Relaxed structures from a DFT study of interstitial C in GaAs (F-43m)

They can include metastable forms and reference structures, such as a clean host or a free molecule. Learned potentials proposed many of the starting structures, and made any amorphous part.

A periodic cell (As27CGa27, charge -2), relaxed in DD-RSH-CAM:
55
Lattice="-8.502 0 8.502 0 8.502 8.502 -8.502 8.502 0" pbc="T T T"
Ga -8.495 8.609 0.359
Ga -6.028 8.608 2.841
Ga -5.683 2.848 2.853
As -4.222 4.269 4.231
As -9.842 9.874 4.172
As -7.159 7.028 4.312
Ga -2.665 2.865 5.505
Ga -5.645 5.71 5.629
Ga -8.509 2.807 5.734
Ga -8.57 8.451 5.723
Ga -14.221 8.564 5.823
As -12.562 10.016 6.894
As -7.117 4.383 7.013
As -4.254 7.121 7.083
As -7.117 9.923 7.08
As -9.894 12.776 7.054
As -10.014 7.103 7.167
Ga -5.409 3.196 8.225
Ga -11.32 2.854 8.513
Ga -14.182 5.718 8.526
Ga -8.536 5.693 8.518
Ga -2.8 5.712 8.475
Ga -5.687 8.529 8.516
Ga -8.525 11.348 8.514
Ga -11.504 8.555 8.561
As -14.533 9.625 8.909
As -7.111 7.114 9.941
As -9.959 9.922 9.922
As -4.249 9.925 9.944
As -7.109 12.771 9.939
As -12.689 12.884 9.935
As -9.821 4.17 9.955
As -12.845 7.116 10.039
As -9.986 15.543 9.981
C -15.978 9.551 10.311
Ga -16.826 11.062 11.165
Ga -11.322 5.644 11.26
Ga -11.42 11.303 11.329
Ga -5.686 5.694 11.362
Ga -8.546 8.516 11.374
Ga -8.576 14.117 11.396
Ga -11.396 16.958 11.399
As -12.855 9.88 12.724
As -15.618 12.681 12.663
As -9.926 7.043 12.767
As -7.092 9.924 12.786
As -9.985 12.685 12.805
As -12.836 15.605 12.844
Ga -11.327 8.524 14.159
Ga -14.184 11.358 14.16
Ga -16.917 14.16 14.173
Ga -11.37 14.167 14.202
As -12.788 12.753 15.626
As -9.884 9.876 15.684
As -15.682 15.639 15.696

A periodic cell (As27CGa27, charge +4), relaxed in DD-RSH-CAM:
55
Lattice="-8.502 0 8.502 0 8.502 8.502 -8.502 8.502 0" pbc="T T T"
Ga -0.098 0.09 0.107
Ga -2.648 2.705 0.111
Ga -5.753 5.765 0.051
Ga -2.63 0.2 2.618
Ga -0.124 2.694 2.643
Ga -8.434 5.638 2.837
Ga -5.662 2.87 2.854
Ga -2.869 5.687 2.874
Ga -5.655 8.44 2.859
As -4.242 4.245 4.249
As -7.062 7.043 4.257
As -9.88 9.925 4.314
Ga -8.444 2.825 5.652
Ga -2.849 2.866 5.665
Ga -5.653 5.636 5.66
Ga -11.043 5.691 5.669
Ga -8.468 8.425 5.659
Ga -2.848 8.442 5.658
Ga -5.737 11.022 5.737
Ga -5.776 0.096 5.782
Ga -0.045 5.766 5.753
As -7.057 4.227 7.064
As -4.244 7.044 7.065
As -12.708 9.909 7.071
As -9.882 12.72 7.062
As -9.883 7.14 7.169
As -7.182 9.818 7.183
Ga -2.826 5.636 8.434
Ga -8.439 5.653 8.446
Ga -5.646 2.825 8.45
Ga -5.652 8.428 8.463
Ga -11.351 8.533 8.549
Ga -8.539 11.331 8.543
As -9.912 4.354 9.911
As -12.736 7.077 9.916
As -7.16 7.148 9.885
As -15.502 9.914 9.934
As -4.317 9.938 9.873
As -12.697 12.697 9.854
As -7.063 12.722 9.892
As -9.933 15.49 9.94
As -9.951 9.941 9.956
Ga -5.66 5.692 11.037
Ga -8.542 8.536 11.354
Ga -11.366 11.333 11.373
As -9.908 7.078 12.737
As -7.065 9.911 12.714
As -9.853 12.699 12.71
As -12.745 9.864 12.751
As -12.938 15.318 12.948
As -15.293 12.907 12.976
C -13.767 13.801 13.752
As -12.991 12.915 15.293
As -9.923 9.913 15.511
As -15.683 15.681 15.688

A periodic cell (As27CGa27, charge +3, net moment 1 μB), relaxed in DD-RSH-CAM:
55
Lattice="-8.502 0 8.502 0 8.502 8.502 -8.502 8.502 0" pbc="T T T"
Ga -5.732 5.738 0.018
Ga -0.069 0.065 0.073
Ga -2.704 2.733 0.063
Ga -2.711 0.083 2.725
Ga -0.015 2.757 2.747
Ga -5.661 2.86 2.844
Ga -8.446 5.652 2.825
Ga -5.657 8.447 2.837
Ga -2.854 5.674 2.854
As -4.238 4.242 4.244
As -7.064 7.055 4.253
As -9.887 9.925 4.298
Ga -5.75 0.079 5.75
Ga -8.457 2.828 5.657
Ga -2.841 2.854 5.665
Ga -5.652 5.642 5.654
Ga -11.077 5.696 5.659
Ga -0.028 5.742 5.734
Ga -8.483 8.442 5.654
Ga -2.84 8.449 5.655
Ga -5.729 11.041 5.72
As -7.061 4.236 7.066
As -4.246 7.053 7.066
As -12.72 9.916 7.074
As -9.895 12.73 7.066
As -9.884 7.13 7.162
As -7.17 9.825 7.172
Ga -2.82 5.652 8.449
Ga -5.655 2.823 8.46
Ga -8.464 5.635 8.468
Ga -5.645 8.447 8.479
Ga -11.353 8.53 8.54
Ga -8.532 11.341 8.535
As -9.906 4.304 9.928
As -12.738 7.068 9.908
As -7.156 7.138 9.884
As -15.523 9.908 9.923
As -9.947 9.943 9.947
As -4.292 9.921 9.899
As -12.709 12.712 9.859
As -7.063 12.732 9.896
As -9.919 15.521 9.924
Ga -5.661 5.697 11.078
Ga -8.538 8.535 11.353
Ga -11.363 11.341 11.363
As -9.91 7.073 12.736
As -12.741 9.864 12.739
As -7.072 9.921 12.72
As -9.859 12.711 12.711
As -12.916 15.377 12.927
As -15.343 12.875 12.955
C -13.811 13.846 13.797
As -12.953 12.875 15.321
As -9.921 9.909 15.523
As -15.656 15.667 15.655

A periodic cell (As27CGa27), relaxed in DD-RSH-CAM:
55
Lattice="-8.502 0 8.502 0 8.502 8.502 -8.502 8.502 0" pbc="T T T"
Ga -0.047 2.8 2.826
Ga -5.696 8.473 2.826
Ga -2.956 5.571 2.866
As -7.106 7.057 4.249
As -4.359 4.122 4.253
As -9.928 9.881 4.27
Ga -8.464 2.809 5.697
Ga -11.294 5.632 5.699
Ga -5.72 5.604 5.654
Ga -8.503 8.467 5.688
Ga -11.374 11.285 5.676
Ga -8.556 14.117 5.719
As -4.115 6.95 6.932
As -9.915 7.078 7.138
As -12.827 9.884 7.068
As -7.037 9.872 7.076
As -9.917 12.637 7.123
As -7.14 4.323 7.182
Ga -5.304 8.541 8.205
Ga -5.719 2.816 8.486
Ga -11.27 2.898 8.475
Ga -11.398 8.491 8.49
Ga -8.483 11.229 8.541
Ga -11.309 14.111 8.514
Ga -5.7 14.135 8.503
Ga -8.519 16.973 8.495
Ga -8.497 5.775 8.714
As -12.786 7.048 9.921
As -15.618 9.897 9.921
As -9.965 9.856 9.939
As -4.151 9.996 9.868
As -12.777 12.715 9.901
As -7.105 12.702 9.922
As -9.926 15.559 9.921
As -9.944 4.263 9.957
C -7.793 6.958 10.124
As -6.192 7.836 10.298
Ga -8.755 8.235 11.346
Ga -2.843 8.49 11.319
Ga -5.745 11.201 11.306
Ga -11.344 11.32 11.348
Ga -8.517 14.131 11.335
Ga -14.127 14.083 11.403
As -7.227 9.79 12.675
As -12.787 9.909 12.738
As -15.65 12.743 12.749
As -10.078 6.955 12.849
As -9.905 12.715 12.771
As -12.716 15.563 12.804
Ga -11.331 8.532 14.147
Ga -5.74 8.48 14.124
Ga -14.184 11.345 14.149
As -9.914 9.918 15.593
As -12.767 12.749 15.579
As -15.613 15.55 15.582

A periodic cell (As27CGa27, atomic moments summing to 1.1 μB), relaxed in r2SCAN:
55
Lattice="-8.502 0 8.502 0 8.502 8.502 -8.502 8.502 0" pbc="T T T"
Ga -0.016 2.821 2.824
Ga -11.309 8.473 2.85
Ga -5.671 8.483 2.845
Ga -2.933 5.598 2.876
As -4.352 4.186 4.284
As -7.084 7.062 4.265
As -9.916 9.917 4.271
Ga -8.45 2.796 5.684
Ga -2.871 2.813 5.675
Ga -11.286 5.618 5.716
Ga -5.722 5.638 5.725
Ga -0.019 5.661 5.667
Ga -8.508 8.474 5.665
Ga -2.827 8.49 5.676
As -4.19 7.044 7.046
As -9.949 7.104 7.084
As -12.824 9.914 7.069
As -7.098 9.926 7.063
As -9.923 12.719 7.077
As -7.16 4.313 7.203
Ga -5.437 8.671 8.301
Ga -11.315 2.817 8.499
Ga -5.703 2.842 8.514
Ga -11.398 8.505 8.477
Ga -8.511 11.321 8.514
Ga -11.304 14.145 8.519
Ga -5.676 14.145 8.505
Ga -8.499 16.986 8.506
Ga -8.688 5.732 8.65
As -12.772 7.062 9.924
As -15.592 9.901 9.933
As -9.972 9.916 9.885
As -4.184 9.944 9.934
As -12.671 12.659 9.921
As -7.088 12.722 9.926
As -9.897 15.563 9.933
As -10.008 4.199 9.962
C -8.09 6.975 10.039
As -6.27 7.164 9.965
Ga -8.755 8.341 11.262
Ga -5.728 11.246 11.339
Ga -11.299 11.286 11.371
Ga -8.496 14.134 11.354
Ga -13.923 14 11.488
As -7.181 9.781 12.669
As -15.599 12.757 12.734
As -10.03 7.015 12.8
As -12.757 9.901 12.769
As -9.889 12.713 12.783
As -12.661 15.568 12.848
Ga -5.71 8.474 14.14
Ga -14.183 11.344 14.15
As -9.904 9.904 15.588
As -12.753 12.727 15.596
As -15.598 15.559 15.589

A periodic cell (As27CGa27, net moment 2 μB), relaxed in HSE06:
55
Lattice="-8.502 0 8.502 0 8.502 8.502 -8.502 8.502 0" pbc="T T T"
Ga -5.701 8.448 2.794
Ga -8.632 5.895 2.918
As -4.265 4.26 4.226
As -9.934 9.941 4.22
As -7.085 7.15 4.27
Ga -11.232 5.919 5.521
Ga -2.849 2.842 5.643
Ga -5.678 5.68 5.633
Ga -2.834 8.48 5.647
Ga -8.481 8.59 5.675
Ga -8.342 2.62 5.819
As -7.085 4.265 7.072
As -4.274 7.089 7.074
As -9.88 7.159 7.086
As -12.759 9.919 7.066
As -7.061 10.005 7.083
As -9.933 12.761 7.063
Ga -5.67 2.831 8.488
Ga -8.523 5.678 8.482
Ga -2.838 5.677 8.476
Ga -11.365 8.461 8.462
Ga -5.677 8.535 8.475
Ga -8.513 11.379 8.511
Ga -5.682 14.097 8.467
Ga -8.485 16.97 8.5
As -9.918 9.84 9.825
As -9.928 4.257 9.89
As -12.784 7.047 9.871
As -7.077 7.087 9.88
As -15.588 9.915 9.899
As -4.291 10.013 9.859
As -12.754 12.758 9.903
As -9.979 15.66 9.862
As -7.199 12.839 9.989
Ga -11.513 11.077 11.147
Ga -8.509 2.841 11.306
Ga -11.351 5.669 11.305
Ga -5.678 5.674 11.319
Ga -8.508 8.483 11.313
Ga -2.888 8.586 11.269
Ga -5.72 11.387 11.305
As -9.924 7.071 12.726
As -12.83 9.823 12.728
As -7.035 9.861 12.724
As -15.591 12.758 12.725
C -9.968 13.76 12.689
As -12.806 15.669 12.68
As -10.023 11.932 12.809
Ga -14.129 11.378 14.135
Ga -8.504 5.669 14.151
Ga -14.172 16.985 14.169
As -12.657 12.839 15.45
As -9.918 9.842 15.633
As -15.58 15.565 15.577
Ga -11.344 11.384 16.928

A periodic cell (As27CGa27, net moment 2 μB), relaxed in DD-RSH-CAM:
55
Lattice="-8.502 0 8.502 0 8.502 8.502 -8.502 8.502 0" pbc="T T T"
Ga -5.702 8.442 2.793
Ga -8.631 5.889 2.914
As -4.265 4.258 4.226
As -9.933 9.938 4.22
As -7.085 7.145 4.272
Ga -11.238 5.915 5.524
Ga -2.848 2.84 5.643
Ga -5.673 5.681 5.635
Ga -8.481 8.588 5.675
Ga -8.34 2.631 5.819
As -7.081 4.271 7.076
As -4.271 7.092 7.074
As -9.878 7.155 7.087
As -12.759 9.92 7.068
As -7.06 10.006 7.082
As -9.933 12.76 7.062
Ga -5.667 2.834 8.491
Ga -8.522 5.679 8.486
Ga -2.836 5.676 8.475
Ga -11.367 8.457 8.461
Ga -5.677 8.535 8.476
Ga -8.513 11.377 8.51
Ga -5.684 14.092 8.465
Ga -8.483 16.971 8.5
As -9.917 9.838 9.822
As -9.928 4.255 9.89
As -12.786 7.041 9.869
As -7.076 7.09 9.882
As -15.585 9.916 9.9
As -4.29 10.016 9.857
As -12.752 12.762 9.906
As -9.98 15.66 9.861
As -7.202 12.84 9.989
Ga -11.512 11.076 11.147
Ga -8.509 2.839 11.306
Ga -11.351 5.667 11.305
Ga -5.68 5.675 11.32
Ga -8.508 8.485 11.315
Ga -2.888 8.586 11.268
Ga -5.72 11.388 11.303
As -9.924 7.071 12.726
As -12.831 9.819 12.727
As -7.035 9.866 12.723
As -15.592 12.757 12.724
C -9.979 13.766 12.681
As -12.808 15.671 12.679
As -10.032 11.938 12.818
Ga -11.333 8.483 14.149
Ga -14.128 11.375 14.132
Ga -8.504 5.667 14.15
Ga -14.173 16.987 14.171
As -12.659 12.839 15.448
As -9.915 9.846 15.632
As -15.58 15.564 15.577
Ga -11.343 11.384 16.925
